Relaxed structures: AgNCO

One point defect at a time was put into AgNCO: N vacancy; H interstitial; Li interstitial. The perfect cell has 32 atoms. Its lattice was held, and the atoms relaxed.

A neutral N vacancy in AgNCO (R3m), 32-atom cell, spin-polarized, relaxed in r2SCAN (VASP):
{"group": "R3m", "cell": {"a": 7.29, "c": 30.851}, "sites": [["Ag", "3a", 0, 0, 0.2572], ["Ag", "3a", 0, 0, 0.7581], ["Ag", "9b", 0.174, 0.348, 0.0935], ["Ag", "9b", 0.1894, 0.3789, 0.6013], ["C", "3a", 0, 0, 0.5081], ["C", "3a", 0, 0, 0.9736], ["C", "9b", 0.0055, 0.5027, 0.9994], ["C", "9b", 0.1689, 0.3378, 0.8304], ["N", "3a", 0, 0, 0.4692], ["N", "9b", 0.1678, 0.3355, 0.2939], ["N", "9b", 0.1681, 0.3363, 0.7915], ["O", "3a", 0, 0, 0.0129], ["O", "3a", 0, 0, 0.5474], ["O", "9b", 0.011, 0.5055, 0.0387], ["O", "9b", 0.1699, 0.3397, 0.8696]]}

A neutral N vacancy in AgNCO (R3m), 32-atom cell, spin-polarized, relaxed in PBEsol (VASP):
{"group": "R3m", "cell": {"a": 7.289, "c": 30.417}, "sites": [["Ag", "3a", 0, 0, 0.2595], ["Ag", "3a", 0, 0, 0.7611], ["Ag", "9b", 0.1714, 0.3429, 0.095], ["Ag", "9b", 0.192, 0.3841, 0.6045], ["C", "3a", 0, 0, 0.5041], ["C", "3a", 0, 0, 0.9761], ["C", "9b", 0.003, 0.5015, 0.9984], ["C", "9b", 0.169, 0.338, 0.8304], ["N", "3a", 0, 0, 0.4642], ["N", "9b", 0.168, 0.336, 0.7906], ["N", "9b", 0.1693, 0.3386, 0.2918], ["O", "3a", 0, 0, 0.0161], ["O", "3a", 0, 0, 0.5437], ["O", "9b", 0.0092, 0.5046, 0.0381], ["O", "9b", 0.1702, 0.3405, 0.8702]]}

A neutral H interstitial in AgNCO (R3m), 32-atom cell, spin-polarized, relaxed in r2SCAN (VASP):
{"group": "R3m", "cell": {"a": 7.29, "c": 30.851}, "sites": [["Ag", "3a", 0, 0, 0.2525], ["Ag", "3a", 0, 0, 0.7546], ["Ag", "9b", 0.0015, 0.5007, 0.2603], ["Ag", "9b", 0.1681, 0.3361, 0.0917], ["C", "3a", 0, 0, 0.5014], ["C", "3a", 0, 0, 0.9999], ["C", "9b", 0.0074, 0.5037, 0.4976], ["C", "9b", 0.0321, 0.516, 0.9973], ["H", "3a", 0, 0, 0.7011], ["N", "3a", 0, 0, 0.4626], ["N", "3a", 0, 0, 0.961], ["N", "9b", 0.0066, 0.5033, 0.4587], ["N", "9b", 0.0086, 0.5043, 0.9587], ["O", "3a", 0, 0, 0.0392], ["O", "3a", 0, 0, 0.5408], ["O", "9b", 0.0067, 0.5033, 0.5368], ["O", "9b", 0.0555, 0.5277, 0.0362]]}

A neutral H interstitial in AgNCO (R3m), 32-atom cell, spin-polarized, relaxed in PBEsol (VASP):
{"group": "R3m", "cell": {"a": 7.289, "c": 30.417}, "sites": [["Ag", "3a", 0, 0, 0.2575], ["Ag", "3a", 0, 0, 0.7544], ["Ag", "9b", 0.0029, 0.5014, 0.7624], ["Ag", "9b", 0.1684, 0.3367, 0.5931], ["C", "3a", 0, 0, 0.0006], ["C", "3a", 0, 0, 0.4988], ["C", "9b", 0.0035, 0.5017, 0.9971], ["C", "9b", 0.0311, 0.5155, 0.4967], ["H", "3a", 0, 0, 0.2033], ["N", "3a", 0, 0, 0.459], ["N", "3a", 0, 0, 0.9609], ["N", "9b", 0.0025, 0.5012, 0.9573], ["N", "9b", 0.0072, 0.5036, 0.4573], ["O", "3a", 0, 0, 0.0406], ["O", "3a", 0, 0, 0.5387], ["O", "9b", 0.0028, 0.5014, 0.0369], ["O", "9b", 0.0548, 0.5274, 0.5362]]}

A neutral Li interstitial in AgNCO (R3m), 32-atom cell, relaxed in r2SCAN (VASP):
{"group": "R3m", "cell": {"a": 7.29, "c": 30.851}, "sites": [["Ag", "3a", 0, 0, 0.2499], ["Ag", "3a", 0, 0, 0.8656], ["Ag", "9b", 0.1812, 0.3623, 0.5929], ["Ag", "9b", 0.186, 0.372, 0.0876], ["C", "3a", 0, 0, 0.011], ["C", "3a", 0, 0, 0.505], ["C", "9b", 0.1719, 0.3438, 0.3268], ["C", "9b", 0.175, 0.3501, 0.8145], ["Li", "3a", 0, 0, 0.744], ["N", "3a", 0, 0, 0.4661], ["N", "3a", 0, 0, 0.9722], ["N", "9b", 0.0041, 0.5021, 0.9547], ["N", "9b", 0.0341, 0.5171, 0.4436], ["O", "3a", 0, 0, 0.0501], ["O", "3a", 0, 0, 0.5442], ["O", "9b", 0.1802, 0.3604, 0.3659], ["O", "9b", 0.1974, 0.3949, 0.8527]]}

A neutral Li interstitial in AgNCO (R3m), 32-atom cell, relaxed in PBEsol (VASP):
{"group": "R3m", "cell": {"a": 7.289, "c": 30.417}, "sites": [["Ag", "3a", 0, 0, 0.3664], ["Ag", "3a", 0, 0, 0.7521], ["Ag", "9b", 0.1815, 0.363, 0.0941], ["Ag", "9b", 0.1826, 0.3653, 0.5898], ["C", "3a", 0, 0, 0.0028], ["C", "3a", 0, 0, 0.5106], ["C", "9b", 0.172, 0.344, 0.8256], ["C", "9b", 0.1747, 0.3494, 0.3153], ["Li", "3a", 0, 0, 0.2446], ["N", "3a", 0, 0, 0.471], ["N", "3a", 0, 0, 0.963], ["N", "9b", 0.0026, 0.5013, 0.4526], ["N", "9b", 0.0308, 0.5154, 0.9434], ["O", "3a", 0, 0, 0.0425], ["O", "3a", 0, 0, 0.5504], ["O", "9b", 0.1793, 0.3587, 0.8654], ["O", "9b", 0.1964, 0.3929, 0.3543]]}
